Crystal record: Zr2NbPd (P4/mmm)

Zr2NbPd was modelled from Zr2NbAu (P4/mmm) by replacing Au by Pd.

We optimised the atoms and lattice with plane-wave r2SCAN in our DFT code, keeping the symmetry. For comparison we relaxed it with PBEsol (our DFT code).

Computing times, on virtual CPUs of a shared AMD EPYC server
Method | k-points | One run
r2SCAN (our DFT code) | 11×11×6 | 32 s on 1 CPU
PBEsol (our DFT code) | 11×11×6 | 23 s on 1 CPU
r2SCAN-L (VASP) | 11×11×6 | not given
SCAN (VASP) | 11×11×6 | not given
HSE06 (our DFT code) | 9×9×5 | 36 s on 4 CPUs
One run is the wall time to compute the 4-atom cell from scratch, at fixed geometry with those k-points, plus any analysis of its bands, orbitals and charges, which differs between methods.

The plasma energy is the unscreened one, from the bands' slopes on the Fermi surface, which was sampled on a fine grid of its own, and not on the k-mesh. It is not the plasmon's energy, which is shifted by transitions between bands. Among metals that have been measured, Drude fits to optical data mostly come within 10% of such values for simple and noble metals. They are up to about 40% lower for transition metals and their compounds, and lower still for strongly correlated ones. The mean over directions is a root mean square. The resistivity is only the part that phonons cause in a perfect, ordered crystal, by the Boltzmann equation with harmonic phonons and no thermal expansion. In tests, half of 74 compounds measured 1.1 to 2 times r2SCAN's value, or 1.2 to 2.1 times PBEsol's, in part from their defects. A quarter measured more, carbides often several times as much, and a few about a third less than was computed. The mean over directions is the inverse of the mean conductivity, and is near a polycrystal's value.

The crystal is tetragonal (P4/mmm). Its primitive cell in JSON:
{"lattice_angstrom": [[3.3707, 0.0, 0.0], [0.0, 3.3707, 0.0], [0.0, 0.0, 6.8065]], "species": ["Zr", "Zr", "Nb", "Pd"], "fractional": [[0.0, 0.0, 0.2519], [0.0, 0.0, 0.7481], [0.5, 0.5, 0.0], [0.5, 0.5, 0.5]]}

Property | Method and value
Formation energy (eV/atom) | r2SCAN gives −0.344, PBEsol gives −0.349
Volume per atom (Å³) | r2SCAN gives 19.33, PBEsol gives 18.71
Resistivity from phonons at 300 K (mean over directions), in μΩ cm | r2SCAN gives 27.8, PBEsol gives 25.1
Drude plasma energy (mean over directions), in eV | r2SCAN gives 5.03, PBEsol gives 4.77

It has no band gap in r2SCAN, and the states at the Fermi level are mainly Zr d and Nb d. It has none in HSE06 either.

At 0 K, r2SCAN finds no imaginary vibration in a supercell of 128 atoms.